Relaxed structures: Sr2RhO4

In Sr2RhO4, every Rh atom was replaced by Ti, Cr or Ir. Each began in the structure of Sr2RhO4, and the atoms and the lattice relaxed within its symmetry.

Sr2RhO4 (I4/mmm), spin-polarized, unstable to distortion according to a learned potential, relaxed in PBEsol:
{"group": "I4/mmm", "cell": {"a": 3.868, "c": 12.523}, "sites": [["O", "4c", 0, 0.5, 0], ["O", "4e", 0, 0, 0.1625], ["Rh", "2a", 0, 0, 0], ["Sr", "4e", 0, 0, 0.3545]]}

Sr2CrO4 (I4/mmm), spin-polarized, relaxed in PBEsol:
{"group": "I4/mmm", "cell": {"a": 3.751, "c": 12.523}, "sites": [["Cr", "2a", 0, 0, 0], ["O", "4c", 0, 0.5, 0], ["O", "4e", 0, 0, 0.1571], ["Sr", "4e", 0, 0, 0.3544]]}

Sr2IrO4 (I4/mmm), unstable to distortion according to a learned potential, relaxed in PBEsol:
{"group": "I4/mmm", "cell": {"a": 3.893, "c": 12.536}, "sites": [["Ir", "2a", 0, 0, 0], ["O", "4c", 0, 0.5, 0], ["O", "4e", 0, 0, 0.163], ["Sr", "4e", 0, 0, 0.354]]}
